Relaxed structures: Ti4IrRh

In Ti4IrRh, every Rh atom was replaced by Ag, Pt or Au. Each began in the structure of Ti4IrRh, and the atoms and the lattice relaxed within its symmetry.

Ti4IrRh (P4/mmm), relaxed in LDA (GPAW):
{"group": "P4/mmm", "cell": {"a": 3.015, "c": 9.55}, "sites": [["Ir", "1d", 0.5, 0.5, 0.5], ["Rh", "1a", 0, 0, 0], ["Ti", "2g", 0, 0, 0.3366], ["Ti", "2h", 0.5, 0.5, 0.1624]]}

Ti4IrRh (P4/mmm), relaxed in r2SCAN-L (VASP):
{"group": "P4/mmm", "cell": {"a": 3.063, "c": 9.819}, "sites": [["Ir", "1d", 0.5, 0.5, 0.5], ["Rh", "1a", 0, 0, 0], ["Ti", "2g", 0, 0, 0.3375], ["Ti", "2h", 0.5, 0.5, 0.1619]]}

Ti4IrRh (P4/mmm), relaxed in r2SCAN+D3(BJ)-ATM+SOC (our DFT code):
{"group": "P4/mmm", "cell": {"a": 3.047, "c": 9.747}, "sites": [["Ir", "1d", 0.5, 0.5, 0.5], ["Rh", "1a", 0, 0, 0], ["Ti", "2g", 0, 0, 0.3375], ["Ti", "2h", 0.5, 0.5, 0.1617]]}

Ti4IrRh (P4/mmm), relaxed in HSE06 (our DFT code):
{"group": "P4/mmm", "cell": {"a": 3.032, "c": 9.839}, "sites": [["Ir", "1d", 0.5, 0.5, 0.5], ["Rh", "1a", 0, 0, 0], ["Ti", "2g", 0, 0, 0.3376], ["Ti", "2h", 0.5, 0.5, 0.1615]]}

Ti4IrRh (P4/mmm), relaxed in HISS (our DFT code):
{"group": "P4/mmm", "cell": {"a": 3.019, "c": 9.845}, "sites": [["Ir", "1d", 0.5, 0.5, 0.5], ["Rh", "1a", 0, 0, 0], ["Ti", "2g", 0, 0, 0.3377], ["Ti", "2h", 0.5, 0.5, 0.1615]]}

Ti4IrRh (P4/mmm), relaxed in vdW-DF2 (SIESTA):
{"group": "P4/mmm", "cell": {"a": 3.131, "c": 9.986}, "sites": [["Ir", "1d", 0.5, 0.5, 0.5], ["Rh", "1a", 0, 0, 0], ["Ti", "2g", 0, 0, 0.337], ["Ti", "2h", 0.5, 0.5, 0.1631]]}

Ti4IrAg (P4/mmm), relaxed in PBEsol (our DFT code):
{"group": "P4/mmm", "cell": {"a": 2.997, "c": 10.612}, "sites": [["Ag", "1a", 0, 0, 0], ["Ir", "1d", 0.5, 0.5, 0.5], ["Ti", "2g", 0, 0, 0.3485], ["Ti", "2h", 0.5, 0.5, 0.1817]]}

Ti4IrAg (P4/mmm), relaxed in r2SCAN+D3(BJ)-ATM+SOC (our DFT code):
{"group": "P4/mmm", "cell": {"a": 3.007, "c": 10.694}, "sites": [["Ag", "1a", 0, 0, 0], ["Ir", "1d", 0.5, 0.5, 0.5], ["Ti", "2g", 0, 0, 0.3489], ["Ti", "2h", 0.5, 0.5, 0.1819]]}

Ti4IrAg (P4/mmm), relaxed in HSE06 (our DFT code):
{"group": "P4/mmm", "cell": {"a": 2.99, "c": 10.919}, "sites": [["Ag", "1a", 0, 0, 0], ["Ir", "1d", 0.5, 0.5, 0.5], ["Ti", "2g", 0, 0, 0.3505], ["Ti", "2h", 0.5, 0.5, 0.1857]]}

Ti4IrAg (P4/mmm), relaxed in HISS (our DFT code):
{"group": "P4/mmm", "cell": {"a": 2.973, "c": 10.973}, "sites": [["Ag", "1a", 0, 0, 0], ["Ir", "1d", 0.5, 0.5, 0.5], ["Ti", "2g", 0, 0, 0.3509], ["Ti", "2h", 0.5, 0.5, 0.1867]]}

Ti4IrAg (P4/mmm), relaxed in vdW-DF2 (SIESTA):
{"group": "P4/mmm", "cell": {"a": 3.088, "c": 10.961}, "sites": [["Ag", "1a", 0, 0, 0], ["Ir", "1d", 0.5, 0.5, 0.5], ["Ti", "2g", 0, 0, 0.3488], ["Ti", "2h", 0.5, 0.5, 0.1854]]}

Ti4IrPt (P4/mmm), relaxed in PBEsol (our DFT code):
{"group": "P4/mmm", "cell": {"a": 3.082, "c": 9.599}, "sites": [["Ir", "1d", 0.5, 0.5, 0.5], ["Pt", "1a", 0, 0, 0], ["Ti", "2g", 0, 0, 0.3382], ["Ti", "2h", 0.5, 0.5, 0.1654]]}

Ti4IrPt (P4/mmm), relaxed in r2SCAN-L (VASP):
{"group": "P4/mmm", "cell": {"a": 3.102, "c": 9.781}, "sites": [["Ir", "1d", 0.5, 0.5, 0.5], ["Pt", "1a", 0, 0, 0], ["Ti", "2g", 0, 0, 0.3387], ["Ti", "2h", 0.5, 0.5, 0.1656]]}

Ti4IrPt (P4/mmm), relaxed in r2SCAN+D3(BJ)-ATM+SOC (our DFT code):
{"group": "P4/mmm", "cell": {"a": 3.09, "c": 9.669}, "sites": [["Ir", "1d", 0.5, 0.5, 0.5], ["Pt", "1a", 0, 0, 0], ["Ti", "2g", 0, 0, 0.3382], ["Ti", "2h", 0.5, 0.5, 0.165]]}

Ti4IrPt (P4/mmm), relaxed in HSE06 (our DFT code):
{"group": "P4/mmm", "cell": {"a": 3.066, "c": 9.84}, "sites": [["Ir", "1d", 0.5, 0.5, 0.5], ["Pt", "1a", 0, 0, 0], ["Ti", "2g", 0, 0, 0.3385], ["Ti", "2h", 0.5, 0.5, 0.1655]]}

Ti4IrPt (P4/mmm), relaxed in HISS (our DFT code):
{"group": "P4/mmm", "cell": {"a": 3.044, "c": 9.892}, "sites": [["Ir", "1d", 0.5, 0.5, 0.5], ["Pt", "1a", 0, 0, 0], ["Ti", "2g", 0, 0, 0.3387], ["Ti", "2h", 0.5, 0.5, 0.1663]]}

Ti4IrPt (P4/mmm), relaxed in vdW-DF2 (SIESTA):
{"group": "P4/mmm", "cell": {"a": 3.17, "c": 9.95}, "sites": [["Ir", "1d", 0.5, 0.5, 0.5], ["Pt", "1a", 0, 0, 0], ["Ti", "2g", 0, 0, 0.3384], ["Ti", "2h", 0.5, 0.5, 0.167]]}

Ti4IrAu (P4/mmm), relaxed in LDA (GPAW):
{"group": "P4/mmm", "cell": {"a": 3.004, "c": 10.202}, "sites": [["Au", "1a", 0, 0, 0], ["Ir", "1d", 0.5, 0.5, 0.5], ["Ti", "2g", 0, 0, 0.3457], ["Ti", "2h", 0.5, 0.5, 0.1775]]}

Ti4IrAu (P4/mmm), relaxed in r2SCAN+D3(BJ)-ATM+SOC (our DFT code):
{"group": "P4/mmm", "cell": {"a": 3.032, "c": 10.422}, "sites": [["Au", "1a", 0, 0, 0], ["Ir", "1d", 0.5, 0.5, 0.5], ["Ti", "2g", 0, 0, 0.3462], ["Ti", "2h", 0.5, 0.5, 0.1763]]}

Ti4IrAu (P4/mmm), relaxed in HISS (our DFT code):
{"group": "P4/mmm", "cell": {"a": 2.989, "c": 10.701}, "sites": [["Au", "1a", 0, 0, 0], ["Ir", "1d", 0.5, 0.5, 0.5], ["Ti", "2g", 0, 0, 0.3477], ["Ti", "2h", 0.5, 0.5, 0.1797]]}

Ti4IrAu (P4/mmm), relaxed in vdW-DF2 (SIESTA):
{"group": "P4/mmm", "cell": {"a": 3.112, "c": 10.747}, "sites": [["Au", "1a", 0, 0, 0], ["Ir", "1d", 0.5, 0.5, 0.5], ["Ti", "2g", 0, 0, 0.347], ["Ti", "2h", 0.5, 0.5, 0.1815]]}
